Computed properties of ZrVO4 (P2/c)

The starting structure is a calculated one from the Alexandria database (agm002229462).

r2SCAN: meta-GGA DFT (VASP), gave the structure
HSE06: hybrid DFT (VASP), at the r2SCAN geometry
PBEsol: plane-wave DFT (VASP), relaxed for itself
HLE17: meta-GGA DFT (VASP), at the r2SCAN geometry

Computing times, on virtual CPUs of a shared Intel Xeon server
Method | k-points | One run
r2SCAN (VASP) | 7×7×7 | not given
r2SCAN (GPAW) | 7×7×7 | 14 min on 8 CPUs
PBEsol (VASP) | 7×7×7 | not given
HLE17 (VASP) | 7×7×7 | not given
HSE06 (VASP) | 4×4×4 | not given
One run is the wall time to compute the 12-atom cell from scratch, at fixed geometry with those k-points, plus any analysis of its bands, orbitals and charges, which differs between methods.

HLE17 is the meta-GGA TPSS with its exchange raised by a quarter and its correlation halved, for band gaps. The density of states is a broadened average over interpolated bands, and can be 20% or more from the value at the Fermi level itself. The spins were started parallel.

The crystal is monoclinic (P2/c). Its primitive cell in extended XYZ format, in Å:
12
Lattice="4.8665 0 0.0051 0 5.1563 0 -0.6312 0 4.9842" pbc="T T T"
O 1.095 0.418 0.484
O 3.141 4.739 4.505
O 3.456 0.418 2.013
O 0.779 4.739 2.976
O 0.935 2.24 2.416
O 3.301 2.917 2.573
O 3.616 2.24 0.081
O 0.619 2.917 4.908
V 1.96 3.587 3.741
V 2.275 1.57 1.249
Zr -0.473 1.232 3.738
Zr -0.158 3.925 1.246

Property | r2SCAN | HSE06 | PBEsol | HLE17
Band gap (eV) | 0.28 | 2.38 | 0.00 | 0.57
Formation energy (eV/atom) | −3.223 | n/a | −2.979 | n/a
Spin moment per atom (μB) | 0.17 | 0.17 | 0.17 | 0.17
Volume per atom (Å³) | 10.42 | n/a | 10.25 | n/a
Density of states within 0.4 eV of E_F (states/eV per atom) | n/a | n/a | 0.34 | n/a

The r2SCAN gap is so narrow that the bands may be crossed or inverted.